Monoclinic MgHg4STeSe3 from first principles

MgHg4STeSe3 was built from MgZn4SSe4 (R3m; itself made from Zn5SSe4 by substitution) by replacing Zn by Hg, then replacing 25% of the Se by Te in an ordered pattern.

Structure relaxed by r2SCAN in the program VASP. Relaxed separately: PBEsol (VASP) and the machine-learned potential PET-MAD-S 1.6.

Computing times, on virtual CPUs of a shared Intel Xeon server
Method | k-points | One run
r2SCAN (VASP) | 5×3×1 | 3.7 min on 6 CPUs
PBEsol (VASP) | 5×3×1 | 4.5 min on 2 CPUs
HSE06 (VASP) | 3×2×1 | 26 min on 16 CPUs
PET-MAD-S 1.6 | n/a | under 1 s on 1 CPU
One run is the wall time to compute the 20-atom cell from scratch, at fixed geometry with those k-points, plus any analysis of its bands, orbitals and charges, which differs between methods.

The formation energy's elemental references include the S8 molecule.

The crystal is monoclinic (Pm). Its primitive cell in POSCAR format:
MgHg4STeSe3
1.0
2.1832 0 3.7815
6.5751 0.0056 -3.7961
2.2031 17.7843 -1.272
Mg S Hg Te Se
2 2 8 2 6
Direct
0 0.414 0.8071
0.5 0.8803 0.8066
0.5 0.4482 0.1482
0 0.9536 0.1445
0.5 0.495 0.0048
0 0.0005 0.9984
0 0.6086 0.185
0.5 0.0993 0.1882
0.5 0.7154 0.4068
0 0.1913 0.3963
0.5 0.297 0.5989
0 0.8025 0.6079
0 0.5557 0.3445
0.5 0.2438 0.7567
0.5 0.0522 0.3414
0.5 0.6527 0.5553
0 0.1459 0.547
0 0.7486 0.7603
0 0.351 0.9513
0.5 0.8442 0.951

Method | Formation energy (eV/atom) | Volume per atom (Å³) | Bulk modulus (GPa)
r2SCAN | −0.422 | 29.48 | n/a
PBEsol | −0.344 | 28.87 | n/a
PET-MAD-S 1.6 | −0.445 | 29.52 | 45

It has no band gap in r2SCAN.

At 0 K, PET-MAD-S 1.6 finds no imaginary vibration in a supercell of 40 atoms. Its r2SCAN energy of mixing from MgHg4SSe4 and MgHg4STe4 in the R3m structure is +11 meV/atom.